Relaxed structures from a DFT study of 3C-SiC (F-43m) with B on 3.12% of the C sites (1.5×10²¹ cm⁻³); periodic array of neutral dopants, at the undoped r2SCAN lattice

They can include metastable forms, forms that only their symmetry keeps from distorting, and reference structures, such as a clean host or a free molecule. Many lattices were held, and may come from another functional.

A doped cell (1 B, 31 C and 32 Si atoms), relaxed in r2SCAN on the undoped crystal's lattice:
64
Lattice="8.7134 0 0 0 8.7134 0 0 0 8.7134" pbc="T T T"
Si 4.356 0 0
Si 8.69 0.023 0.023
Si 2.178 2.177 0
Si 6.529 2.185 0.002
Si 0 4.358 0
Si 4.363 4.35 0.002
Si 2.202 6.512 0.023
Si 6.536 6.535 0
C 1.089 1.108 1.108
C 5.445 1.091 1.091
C 3.269 3.267 1.091
C 7.622 3.268 1.091
C 1.089 5.427 1.108
C 5.446 5.444 1.091
C 3.287 7.624 1.108
C 7.605 7.624 1.108
Si 2.178 0 2.177
Si 6.529 0.002 2.185
Si 4.356 2.178 2.178
Si 8.711 2.185 2.185
Si 2.18 4.35 2.185
Si 6.536 4.357 2.178
Si 0 6.535 2.177
Si 4.363 6.533 2.185
C 3.269 1.091 3.267
C 7.622 1.091 3.268
C 1.089 3.268 3.268
C 5.446 3.268 3.268
C 3.269 5.444 3.268
C 7.622 5.444 3.267
C 1.089 7.624 3.268
C 5.446 7.624 3.268
Si 0 0 4.358
Si 4.363 0.002 4.35
Si 2.18 2.185 4.35
Si 6.536 2.178 4.357
Si 4.356 4.357 4.357
Si 8.711 4.35 4.35
Si 2.178 6.535 4.358
Si 6.529 6.533 4.35
C 1.089 1.108 5.427
C 5.446 1.091 5.444
C 3.269 3.268 5.444
C 7.622 3.267 5.444
C 1.089 5.427 5.427
C 5.445 5.444 5.444
C 3.287 7.624 5.427
C 7.605 7.624 5.427
Si 2.202 0.023 6.512
Si 6.536 0 6.535
Si 0 2.177 6.535
Si 4.363 2.185 6.533
Si 2.178 4.358 6.535
Si 6.529 4.35 6.533
Si 4.356 6.535 6.535
Si 8.69 6.512 6.512
C 3.287 1.108 7.624
C 7.605 1.108 7.624
C 1.089 3.268 7.624
C 5.446 3.268 7.624
C 3.287 5.427 7.624
C 7.605 5.427 7.624
B 1.089 7.624 7.624
C 5.446 7.624 7.624
